Computed properties of Cs2PdTe2 (Immm)

This crystal was built from K2PdSe2 (Immm) by replacing K by Cs, then replacing Se by Te.

Method
Structure relaxed by r2SCAN in the program VASP. Also run on that structure: the hybrid HSE06 (VASP). Relaxed separately: PBEsol (VASP) and the machine-learned potential SevenNet-l3i5+D3(BJ).

Computing times, on virtual CPUs of a shared Intel Xeon server
Method | k-points | One run
r2SCAN (VASP) | 8×8×8 | not given
r2SCAN (GPAW) | 8×8×8 | 3.7 min on 8 CPUs
PBEsol (VASP) | 8×8×8 | not given
LAK (VASP) | 8×8×8 | not given
HLE17 (VASP) | 8×8×8 | not given
CAM-B3LYP (VASP) | 4×4×4 | not given
HSE06 (VASP) | 4×4×4 | not given
SevenNet-l3i5+D3(BJ) | n/a | under 1 s on 1 CPU
One run is the wall time to compute the 5-atom cell from scratch, at fixed geometry with those k-points, plus any analysis of its bands, orbitals and charges, which differs between methods.

Spin-orbit coupling is left out of the properties listed below, though the crystal holds Te.

Structure
data_Cs2PdTe2
_symmetry_space_group_name_H-M 'Immm'
_symmetry_Int_Tables_number 71
_cell_length_a 4.095
_cell_length_b 8.438
_cell_length_c 11.323
_cell_angle_alpha 90
_cell_angle_beta 90
_cell_angle_gamma 90
loop_
_atom_site_label
_atom_site_fract_x
_atom_site_fract_y
_atom_site_fract_z
Cs1 0 0 0.3041
Te1 0 0.2044 0
Pd1 0.5 0 0

Properties
Band gap (eV): r2SCAN gives 1.00, HSE06 gives 1.31, PBEsol gives 0.71
Formation energy (eV/atom): r2SCAN gives −0.980, PBEsol gives −0.822, SevenNet-l3i5+D3(BJ) gives −0.818
Volume per atom (Å³): r2SCAN gives 39.13, PBEsol gives 37.14, SevenNet-l3i5+D3(BJ) gives 37.65
Bulk modulus (GPa): SevenNet-l3i5+D3(BJ) gives 23
Harmonic-mean electron mass (m_e): r2SCAN gives 0.654, PBEsol gives 0.612
Harmonic-mean hole mass (m_e): r2SCAN gives 0.81, PBEsol gives 0.63

In r2SCAN the gap is indirect; the valence edge is mainly Te p and Pd d; the conduction edge is mainly Pd d and Te p. CAM-B3LYP typically makes a semiconductor's gap 2.5 eV too wide. The hybrid CAM-B3LYP in the program VASP disagrees on the band gap, giving 3.92 eV.

Stability
At 0 K, SevenNet-l3i5+D3(BJ) finds no imaginary vibration in a supercell of 40 atoms.